Crystal record: Ba3Ca3As4P2 (R32)

Ba3Ca3As4P2 was built from BaCaAs2 (P-6m2) by replacing 33.3% of the As by P in an ordered pattern.

How was it computed?
The geometry is from HSE06 (our DFT code, 420 eV cutoff) under symmetry constraints. Single-point runs followed with G0W0@HSE06 (VASP). Values from r2SCAN (our DFT code) follow a separate relaxation.

Computing times, on virtual CPUs of a shared AMD EPYC server
Method | k-points | One run
HSE06 (our DFT code) | 4×4×4 | 2.5 min on 4 CPUs
r2SCAN (our DFT code) | 4×4×4 | 86 s on 1 CPU
r2SCAN+rVV10 (VASP) | 4×4×4 | not given
HSE12 (VASP) | 2×2×2 | not given
G0W0@HSE06 (VASP) | 2×2×2 | not given
evGW@r2SCAN (VASP) | 2×2×2 | not given
One run is the wall time to compute the 12-atom cell from scratch, at fixed geometry with those k-points, plus any analysis of its bands, orbitals and charges, which differs between methods. Semilocal runs correct the energies, forces and stresses of HSE12 (VASP) for a coarse k-mesh, and a single run's time leaves them out.

The G0W0@HSE06 gap is rough, as its basis and k-mesh aren't fully converged. The formation energy's elemental references include orthorhombic P.

What does the calculation predict?
Method | Band gap (eV) | Formation energy (eV/atom) | Volume per atom (Å³) | Bulk modulus (GPa)
HSE06 | 0.67 | −1.200 | 30.67 | 43
G0W0@HSE06 | 1.00 | n/a | n/a | n/a
r2SCAN | 0.32 | −1.280 | 30.75 | 44

In HSE06 the gap is indirect. evGW@r2SCAN tends to overestimate gaps. The self-consistent evGW@r2SCAN in the program VASP gives a band gap of 1.07 eV. PBEsol in our DFT code disagrees on the band gap, giving 0.00 eV.

What is known of its stability?
At 0 K, PBEsol in our DFT code finds no imaginary vibration at the zone centre. Its HSE06 energy of mixing from BaCaAs2 and BaCaP2 in the P-6m2 structure is +8 meV/atom.

Where are the atoms?
The crystal is trigonal (R32). Its primitive cell in extended XYZ format, in Å:
12
Lattice="4.7376 0 6.3111 -2.3688 4.1029 6.3111 -2.3688 -4.1029 6.3111" pbc="T T T"
Ca -2.398 -1.351 9.467
Ca 0 2.702 9.467
Ca 2.398 -1.351 9.467
As 0 -2.735 8.215
As -2.369 1.368 8.227
As 0 -2.735 10.718
As 2.369 1.368 10.707
P 2.369 1.368 8.282
P -2.369 1.368 10.651
Ba -2.369 -4.063 6.311
Ba 0.034 -0.02 6.311
Ba -0.034 -0.02 12.622